Monoclinic MgZn2Cl6 from first principles

MgZn2Cl6 was derived from MgCd2Cl6 (C2/m) by replacing Cd by Zn.

Structure relaxed by r2SCAN+D3(BJ) in our DFT code. Relaxed separately: the hybrid HSE06+D3(BJ) (our DFT code) and rVV10 (our DFT code).

Computing times, on virtual CPUs of a shared AMD EPYC server
Method | k-points | One run
r2SCAN+D3(BJ) (our DFT code) | 7×4×7 | 79 s on 1 CPU
rVV10 (our DFT code) | 7×4×7 | 51 s on 1 CPU
TASK (GPAW) | 7×4×7 | not given
TASK (VASP) | 7×4×7 | not given
RS-DDH (VASP) | 4×2×4 | not given
HSE06+D3(BJ) (our DFT code) | 4×2×4 | 63 s on 1 CPU
One run is the wall time to compute the 9-atom cell from scratch, at fixed geometry with those k-points, plus any analysis of its bands, orbitals and charges, which differs between methods. One run of RS-DDH (VASP) leaves out the run for its permittivity. Semilocal runs correct the energies, forces and stresses of HSE06+D3(BJ) (our DFT code) for a coarse k-mesh, and a single run's time leaves them out.

HSE06+D3(BJ) (our DFT code): In tests on layered crystals, this functional made a layer's own lattice about 1% too small, and put the layers about 3% too close. The HSE06+D3(BJ) k-mesh is coarse, which can put its gap about 0.05 eV off.

Band gap (eV): r2SCAN+D3(BJ) gives 5.12, HSE06+D3(BJ) gives 5.95, rVV10 gives 3.87
Formation energy (eV/atom): r2SCAN+D3(BJ) gives −1.661, HSE06+D3(BJ) gives −1.589, rVV10 gives −1.545
Volume per atom (Å³): r2SCAN+D3(BJ) gives 21.38, HSE06+D3(BJ) gives 21.02, rVV10 gives 21.88
Bulk modulus (GPa): HSE06+D3(BJ) gives 27, rVV10 gives 27

In r2SCAN+D3(BJ) the gap is indirect; the valence edge is mainly Cl p.

At 0 K, r2SCAN+D3(BJ) finds no imaginary vibration at the zone centre.

The crystal is monoclinic (C2/m). Its primitive cell in POSCAR format:
MgZn2Cl6
1.0
0 3.5652 0
-1.7249 0 6.9272
7.77 -1.7826 0.0801
Mg Cl Zn
1 6 2
Direct
0 0 0
0.1649 0.0953 0.3299
0.8351 0.9047 0.6701
0.1705 0.5734 0.3411
0.8295 0.4266 0.6589
0.4953 0.7554 0.9905
0.5047 0.2446 0.0095
0.3325 0.6658 0.665
0.6675 0.3342 0.335